Computed properties of ZrGeO4 (P-4m2)

ZrGeO4 was modelled from ZrTiO4 (P-4m2; itself made from ZrO2 by substitution) by replacing Ti by Ge.

We optimised the atoms and lattice with plane-wave PBE in GPAW, keeping the symmetry. We then ran G0W0@PBE (ABINIT) on the result. For comparison we relaxed it with the machine-learned potential MACE-MPA-0.

Computing times, on virtual CPUs of a shared server
Method | k-points | One run
PBE (GPAW) | 7×7×5 | 50 s on 2 CPUs
r2SCAN (VASP) | 7×7×5 | not given
HSE06 (VASP) | 4×4×3 | not given
G0W0@PBE (ABINIT) | 3×3×2 | not given
MACE-MPA-0 | n/a | under 1 s on 1 CPU
One run is the wall time to compute the 6-atom cell from scratch, at fixed geometry with those k-points, plus any analysis of its bands, orbitals and charges, which differs between methods.

A machine-learned potential finds that this structure, once disturbed, distorts and gains at least 131 meV per atom. The G0W0@PBE gap is rough, as its k-mesh is coarse.

Property | Method and value
Band gap (eV) | PBE gives 0.96, G0W0@PBE gives 1.81
Formation energy (eV/atom) | PBE gives −2.282, MACE-MPA-0 gives −2.420
Volume per atom (Å³) | PBE gives 10.95, MACE-MPA-0 gives 11.04
Harmonic-mean electron mass (m_e) | PBE gives 0.255

In PBE the gap is nearly direct; the valence edge is mainly O p; the conduction edge is mainly Ge s and O p. The hybrid HSE06 in the program VASP disagrees on the band gap, giving 2.38 eV.

A sample of this composition has been made, with a cell that fits I41/amd (Hirano et al., 2002).

At 0 K, PBE finds a vibration that is very soft or unstable, though local-orbital PBE in the program CP2K finds no imaginary vibration at the zone centre.

data_ZrGeO4
_symmetry_space_group_name_H-M 'P-4m2'
_symmetry_Int_Tables_number 115
_cell_length_a 3.46
_cell_length_b 3.46
_cell_length_c 5.487
_cell_angle_alpha 90
_cell_angle_beta 90
_cell_angle_gamma 90
loop_
_atom_site_label
_atom_site_fract_x
_atom_site_fract_y
_atom_site_fract_z
O1 0 0.5 0.344
O2 0.5 0 0.1774
Ge1 0.5 0.5 0.5
Zr1 0 0 0